Relaxed structures: PtS2

Sheets with different numbers of (0001) layers were taken from layered PtS2, stacked as in the bulk. Each sheet stands free in vacuum, and its atoms and in-plane lattice relaxed.

PtS2 (R-3m), relaxed in HSE06+D3 (VASP):
{"group": "R-3m", "cell": {"a": 3.523, "c": 32.269}, "sites": [["Pt", "6c", 0, 0, 0.0808], ["S", "6c", 0, 0, 0.2147], ["S", "6c", 0, 0, 0.3766]]}

PtS2 (R-3m), relaxed in r2SCAN+D3(BJ) (VASP):
{"group": "R-3m", "cell": {"a": 3.539, "c": 31.71}, "sites": [["Pt", "6c", 0, 0, 0.0806], ["S", "6c", 0, 0, 0.2137], ["S", "6c", 0, 0, 0.3753]]}

PtS2 (R-3m), relaxed in LDA (SIESTA) (doubtful: it relaxed to a cell whose proportions differ from the given one's by over 8%):
{"group": "R-3m", "cell": {"a": 3.542, "c": 28.995}, "sites": [["Pt", "6c", 0, 0, 0.0773], ["S", "6c", 0, 0, 0.2135], ["S", "6c", 0, 0, 0.369]]}

A sheet of PtS2 (R-3m), 1 layer, relaxed in HSE06+D3 (VASP):
3
Lattice="3.5111 0 0 -1.7555 3.0407 0 0 0 15.4676" pbc="T T F"
S 1.756 1.014 6.501
Pt 0 0 7.731
S 0 2.027 8.96

A sheet of PtS2 (R-3m), 1 layer, relaxed in rev-vdW-DF2 (VASP):
3
Lattice="3.5435 0 0 -1.7718 3.0688 0 0 0 15.4676" pbc="T T F"
S 1.772 1.023 6.483
Pt 0 0 7.731
S 0 2.046 8.978

A sheet of PtS2 (R-3m), 1 layer, relaxed in r2SCAN+D3(BJ) (VASP):
3
Lattice="3.5248 0 0 -1.7624 3.0525 0 0 0 15.4676" pbc="T T F"
S 1.762 1.018 6.485
Pt 0 0 7.731
S 0 2.035 8.976

A sheet of PtS2 (R-3m), 1 layer, relaxed in LDA (SIESTA):
3
Lattice="3.5092 0 0 -1.7546 3.039 0 0 0 15.4676" pbc="T T F"
S 1.755 1.013 6.489
Pt 0 0 7.731
S 0 2.026 8.972

A sheet of PtS2 (R-3m), 2 layers, relaxed in HSE06+D3 (VASP):
6
Lattice="3.5125 0 0 -1.7563 3.0419 0 0 0 20.8884" pbc="T T F"
S 1.756 1.014 6.42
Pt 0 0 7.649
S 0 2.028 8.872
S 0 0 12.016
Pt 0 2.028 13.239
S 1.756 1.014 14.468

A sheet of PtS2 (R-3m), 2 layers, relaxed in rev-vdW-DF2 (VASP):
6
Lattice="3.5463 0 0 -1.7731 3.0712 0 0 0 20.8884" pbc="T T F"
S 1.773 1.024 6.451
Pt 0 0 7.7
S 0 2.047 8.946
S 0 0 11.943
Pt 0 2.047 13.189
S 1.773 1.024 14.438

A sheet of PtS2 (R-3m), 2 layers, relaxed in r2SCAN+D3(BJ) (VASP):
6
Lattice="3.5259 0 0 -1.7629 3.0535 0 0 0 20.8884" pbc="T T F"
S 1.763 1.018 6.442
Pt 0 0 7.688
S 0 2.036 8.928
S 0 0 11.96
Pt 0 2.036 13.201
S 1.763 1.018 14.446

A sheet of PtS2 (R-3m), 2 layers, relaxed in LDA (SIESTA):
6
Lattice="3.5126 0 0 -1.7563 3.042 0 0 0 20.8884" pbc="T T F"
S 1.756 1.014 6.597
Pt 0 0 7.84
S 0 2.028 9.076
S 0 0 11.812
Pt 0 2.028 13.049
S 1.756 1.014 14.291

A sheet of PtS2 (R-3m), 3 layers, relaxed in HSE06+D3 (VASP):
9
Lattice="3.5186 0 0 -1.7593 3.0472 0 0 0 25.8347" pbc="T T F"
S 1.759 1.016 6.32
Pt 0 0 7.546
S 0 2.031 8.765
S 0 0 11.882
Pt 0 2.031 13.104
S 1.759 1.016 14.318
S 0 0 17.123
Pt 0 2.031 18.337
S 1.759 1.016 19.564

A sheet of PtS2 (R-3m), 3 layers, relaxed in rev-vdW-DF2 (VASP):
9
Lattice="3.5584 0 0 -1.7792 3.0816 0 0 0 25.8347" pbc="T T F"
S 1.779 1.027 6.448
Pt 0 0 7.691
S 0 2.054 8.93
S 0 0 11.914
Pt 0 2.054 13.164
S 1.779 1.027 14.393
S 0 0 16.905
Pt 0 2.054 18.132
S 1.779 1.027 19.381

A sheet of PtS2 (R-3m), 3 layers, relaxed in r2SCAN+D3(BJ) (VASP):
9
Lattice="3.5332 0 0 -1.7666 3.0598 0 0 0 25.8347" pbc="T T F"
S 1.767 1.02 6.37
Pt 0 0 7.612
S 0 2.04 8.848
S 0 0 11.862
Pt 0 2.04 13.104
S 1.767 1.02 14.333
S 0 0 17.042
Pt 0 2.04 18.27
S 1.767 1.02 19.516

A sheet of PtS2 (R-3m), 3 layers, relaxed in LDA (SIESTA):
9
Lattice="3.5315 0 0 -1.7657 3.0584 0 0 0 25.8347" pbc="T T F"
S 1.766 1.019 6.803
Pt 0 0 8.035
S 0 2.039 9.26
S 0 0 11.984
Pt 0 2.039 13.225
S 1.766 1.019 14.437
S 0 0 16.518
Pt 0 2.039 17.726
S 1.766 1.019 18.969
